Relaxed structures: Cd2In2O5

One point defect at a time was put into Cd2In2O5: O vacancy (site 4 of 5); In vacancy (5-fold site); Cd interstitial. The perfect cell has 36 atoms. Its lattice was held, and the atoms relaxed.

Cd2In2O5 (R3m), relaxed in r2SCAN:
{"group": "R3m", "cell": {"a": 3.543, "c": 36.464}, "sites": [["Cd", "3a", 0, 0, 0.8405], ["Cd", "3a", 0, 0, 0.9998], ["In", "3a", 0, 0, 0.4202], ["In", "3a", 0, 0, 0.5867], ["O", "3a", 0, 0, 0.06], ["O", "3a", 0, 0, 0.5276], ["O", "3a", 0, 0, 0.6456], ["O", "3a", 0, 0, 0.7803], ["O", "3a", 0, 0, 0.9199]]}

Cd2In2O5 (R3m), relaxed in r2SCAN+D4:
{"group": "R3m", "cell": {"a": 3.534, "c": 36.365}, "sites": [["Cd", "3a", 0, 0, 0.0002], ["Cd", "3a", 0, 0, 0.1595], ["In", "3a", 0, 0, 0.4133], ["In", "3a", 0, 0, 0.5798], ["O", "3a", 0, 0, 0.0801], ["O", "3a", 0, 0, 0.2197], ["O", "3a", 0, 0, 0.3543], ["O", "3a", 0, 0, 0.4724], ["O", "3a", 0, 0, 0.94]]}

A neutral O vacancy (site 4 of 5) in Cd2In2O5 (R3m), 36-atom cell, relaxed in r2SCAN:
{"group": "R3m", "cell": {"a": 7.085, "c": 36.464}, "sites": [["Cd", "3a", 0, 0, 0.5022], ["Cd", "3a", 0, 0, 0.6599], ["Cd", "9b", 0.0427, 0.5214, 0.6577], ["Cd", "9b", 0.1741, 0.3481, 0.831], ["In", "3a", 0, 0, 0.0775], ["In", "3a", 0, 0, 0.9032], ["In", "9b", 0.002, 0.501, 0.9162], ["In", "9b", 0.0028, 0.5014, 0.0785], ["O", "3a", 0, 0, 0.4417], ["O", "3a", 0, 0, 0.5808], ["O", "3a", 0, 0, 0.7199], ["O", "3a", 0, 0, 0.8471], ["O", "9b", 0.0054, 0.5027, 0.8571], ["O", "9b", 0.0086, 0.5043, 0.9745], ["O", "9b", 0.0152, 0.5076, 0.5849], ["O", "9b", 0.1683, 0.3365, 0.0523], ["O", "9b", 0.1685, 0.3369, 0.7722]]}

A neutral O vacancy (site 4 of 5) in Cd2In2O5 (R3m), 36-atom cell, relaxed in PBEsol:
{"group": "R3m", "cell": {"a": 7.084, "c": 36.3}, "sites": [["Cd", "3a", 0, 0, 0.84], ["Cd", "3a", 0, 0, 0.9977], ["Cd", "9b", 0.0154, 0.5077, 0.0026], ["Cd", "9b", 0.1872, 0.3744, 0.1758], ["In", "3a", 0, 0, 0.4227], ["In", "3a", 0, 0, 0.5972], ["In", "9b", 0.1677, 0.3354, 0.9172], ["In", "9b", 0.168, 0.336, 0.7549], ["O", "3a", 0, 0, 0.0583], ["O", "3a", 0, 0, 0.6535], ["O", "3a", 0, 0, 0.78], ["O", "3a", 0, 0, 0.92], ["O", "9b", 0.0026, 0.5013, 0.7814], ["O", "9b", 0.0038, 0.5019, 0.0613], ["O", "9b", 0.1698, 0.3396, 0.9764], ["O", "9b", 0.1705, 0.3409, 0.8586], ["O", "9b", 0.1752, 0.3503, 0.2472]]}

A neutral O vacancy (site 4 of 5) in Cd2In2O5 (R3m), 36-atom cell, relaxed in r2SCAN+D4:
{"group": "R3m", "cell": {"a": 7.069, "c": 36.365}, "sites": [["Cd", "3a", 0, 0, 0.3401], ["Cd", "3a", 0, 0, 0.4978], ["Cd", "9b", 0.0152, 0.5076, 0.5024], ["Cd", "9b", 0.1886, 0.3773, 0.6757], ["In", "3a", 0, 0, 0.097], ["In", "3a", 0, 0, 0.9225], ["In", "9b", 0.1677, 0.3354, 0.4171], ["In", "9b", 0.1681, 0.3362, 0.2549], ["O", "3a", 0, 0, 0.1531], ["O", "3a", 0, 0, 0.2801], ["O", "3a", 0, 0, 0.4191], ["O", "3a", 0, 0, 0.5582], ["O", "9b", 0.0032, 0.5016, 0.2811], ["O", "9b", 0.0036, 0.5018, 0.5612], ["O", "9b", 0.1693, 0.3387, 0.4761], ["O", "9b", 0.1712, 0.3424, 0.3587], ["O", "9b", 0.1744, 0.3488, 0.7484]]}

A neutral In vacancy (5-fold site) in Cd2In2O5 (R3m), 36-atom cell, spin-polarized, relaxed in r2SCAN:
{"group": "R3m", "cell": {"a": 7.085, "c": 36.464}, "sites": [["Cd", "3a", 0, 0, 0.5038], ["Cd", "3a", 0, 0, 0.6626], ["Cd", "9b", 0.0021, 0.5011, 0.6547], ["Cd", "9b", 0.1722, 0.3444, 0.8292], ["In", "3a", 0, 0, 0.0687], ["In", "9b", 0.0032, 0.5016, 0.0785], ["In", "9b", 0.004, 0.502, 0.9137], ["O", "3a", 0, 0, 0.0065], ["O", "3a", 0, 0, 0.4425], ["O", "3a", 0, 0, 0.5765], ["O", "3a", 0, 0, 0.7211], ["O", "3a", 0, 0, 0.8397], ["O", "9b", 0.0063, 0.5031, 0.5904], ["O", "9b", 0.0125, 0.5063, 0.855], ["O", "9b", 0.172, 0.3439, 0.3072], ["O", "9b", 0.1737, 0.3474, 0.769], ["O", "9b", 0.1803, 0.3605, 0.05]]}

A neutral In vacancy (5-fold site) in Cd2In2O5 (R3m), 36-atom cell, spin-polarized, relaxed in PBEsol:
{"group": "R3m", "cell": {"a": 7.084, "c": 36.3}, "sites": [["Cd", "3a", 0, 0, 0.8372], ["Cd", "3a", 0, 0, 0.996], ["Cd", "9b", 0.008, 0.504, 0.0041], ["Cd", "9b", 0.1674, 0.3349, 0.1787], ["In", "3a", 0, 0, 0.4312], ["In", "9b", 0.1681, 0.3362, 0.7548], ["In", "9b", 0.1694, 0.3388, 0.9197], ["O", "3a", 0, 0, 0.0576], ["O", "3a", 0, 0, 0.4938], ["O", "3a", 0, 0, 0.6616], ["O", "3a", 0, 0, 0.7787], ["O", "3a", 0, 0, 0.9238], ["O", "9b", 0.0118, 0.5059, 0.5255], ["O", "9b", 0.016, 0.508, 0.0647], ["O", "9b", 0.0277, 0.5139, 0.7838], ["O", "9b", 0.1693, 0.3386, 0.2419], ["O", "9b", 0.1732, 0.3464, 0.9787]]}

A neutral In vacancy (5-fold site) in Cd2In2O5 (R3m), 36-atom cell, spin-polarized, relaxed in r2SCAN+D4:
{"group": "R3m", "cell": {"a": 7.069, "c": 36.365}, "sites": [["Cd", "3a", 0, 0, 0.3374], ["Cd", "3a", 0, 0, 0.4962], ["Cd", "9b", 0.0104, 0.5052, 0.5041], ["Cd", "9b", 0.1679, 0.3357, 0.6786], ["In", "3a", 0, 0, 0.9312], ["In", "9b", 0.1683, 0.3366, 0.2548], ["In", "9b", 0.1687, 0.3375, 0.4197], ["O", "3a", 0, 0, 0.1598], ["O", "3a", 0, 0, 0.2789], ["O", "3a", 0, 0, 0.4235], ["O", "3a", 0, 0, 0.5576], ["O", "3a", 0, 0, 0.9935], ["O", "9b", 0.0105, 0.5052, 0.0261], ["O", "9b", 0.0142, 0.5071, 0.5643], ["O", "9b", 0.0273, 0.5137, 0.2835], ["O", "9b", 0.1705, 0.3409, 0.7429], ["O", "9b", 0.173, 0.3459, 0.4784]]}

A neutral Cd interstitial in Cd2In2O5 (R3m), 36-atom cell, relaxed in r2SCAN:
37
Lattice="-3.5427 6.1361 0 -3.5427 -6.1361 0 0 4.0907 12.1547" pbc="T T T"
Cd -1.77 3.066 0.008
Cd -1.774 -1.016 1.735
O -3.662 0.07 2.118
O -5.315 2.94 2.123
O -3.427 6.206 2.119
O -1.773 3.07 2.221
In -5.315 -1.012 3.15
In -3.536 -4.093 3.151
In -3.551 2.043 3.151
O -5.316 1.024 4.114
O -3.605 -2.078 4.264
O -1.772 1.093 4.264
O -3.482 4.058 4.264
In -1.772 -1.023 4.478
Cd -5.311 1.02 6.238
Cd -3.724 -2.15 6.513
Cd -1.769 1.231 6.512
Cd -3.363 3.985 6.511
O -5.315 5.113 6.692
O -3.649 1.983 7.201
O -1.772 5.236 7.203
O -3.432 8.119 7.199
In -5.315 5.112 8.987
O -3.541 -2.047 9.092
O -1.77 1.019 9.087
O -3.546 4.09 9.095
In -3.554 2.035 9.335
In -1.772 5.127 9.335
In -3.526 8.17 9.332
O -5.311 1.02 9.539
O -5.315 5.117 11.112
O -3.489 2.074 11.466
O -1.771 5.05 11.466
O -3.592 8.209 11.462
Cd -6.958 4.16 12.055
Cd -3.673 4.164 12.056
Cd -5.312 7.013 12.062

A neutral Cd interstitial in Cd2In2O5 (R3m), 36-atom cell, relaxed in PBEsol:
37
Lattice="-3.5422 6.1353 0 -3.5422 -6.1353 0 0 4.0902 12.1" pbc="T T T"
Cd -1.77 3.065 0.008
Cd -1.775 -1.018 1.712
O -3.653 0.065 2.111
O -5.314 2.948 2.115
O -3.437 6.199 2.114
O -1.772 3.069 2.21
In -3.538 -4.092 3.137
In -5.315 -1.015 3.136
In -3.549 2.044 3.136
O -5.314 1.024 4.089
O -3.606 -2.079 4.245
O -1.772 1.095 4.245
O -3.479 4.055 4.246
In -1.771 -1.023 4.446
Cd -5.312 1.02 6.205
Cd -3.722 -2.15 6.481
Cd -1.771 1.231 6.481
Cd -3.362 3.985 6.481
O -5.313 5.112 6.662
O -3.651 1.982 7.159
O -1.771 5.237 7.159
O -3.432 8.116 7.157
In -5.313 5.113 8.946
O -3.539 -2.046 9.046
O -1.77 1.021 9.045
O -3.544 4.09 9.05
In -3.555 2.036 9.293
In -1.77 5.127 9.294
In -3.526 8.17 9.292
O -5.312 1.02 9.516
O -5.315 5.116 11.074
O -3.491 2.074 11.427
O -1.77 5.052 11.427
O -3.59 8.208 11.425
Cd -6.957 4.16 12.005
Cd -3.67 4.163 12.001
Cd -5.311 7.015 12.007

A neutral Cd interstitial in Cd2In2O5 (R3m), 36-atom cell, relaxed in r2SCAN+D4:
37
Lattice="-3.5343 6.1216 0 -3.5343 -6.1216 0 0 4.0811 12.1216" pbc="T T T"
Cd -1.767 3.059 0.01
Cd -1.771 -1.018 1.714
O -3.653 0.068 2.113
O -5.303 2.93 2.116
O -3.423 6.188 2.117
O -1.768 3.061 2.213
In -3.529 -4.084 3.143
In -5.303 -1.012 3.142
In -3.543 2.037 3.142
O -5.303 1.021 4.103
O -3.597 -2.075 4.251
O -1.769 1.094 4.251
O -3.472 4.045 4.252
In -1.766 -1.019 4.454
Cd -5.301 1.018 6.219
Cd -3.716 -2.146 6.491
Cd -1.768 1.233 6.491
Cd -3.351 3.974 6.491
O -5.3 5.102 6.67
O -3.645 1.977 7.185
O -1.767 5.226 7.184
O -3.424 8.098 7.182
In -5.3 5.102 8.949
O -3.53 -2.04 9.066
O -1.766 1.019 9.068
O -3.536 4.082 9.072
In -3.548 2.032 9.315
In -1.765 5.115 9.314
In -3.519 8.153 9.312
O -5.3 1.018 9.525
O -5.303 5.104 11.07
O -3.48 2.072 11.443
O -1.766 5.036 11.442
O -3.587 8.194 11.44
Cd -6.933 4.157 12.028
Cd -3.668 4.159 12.024
Cd -5.299 6.99 12.027
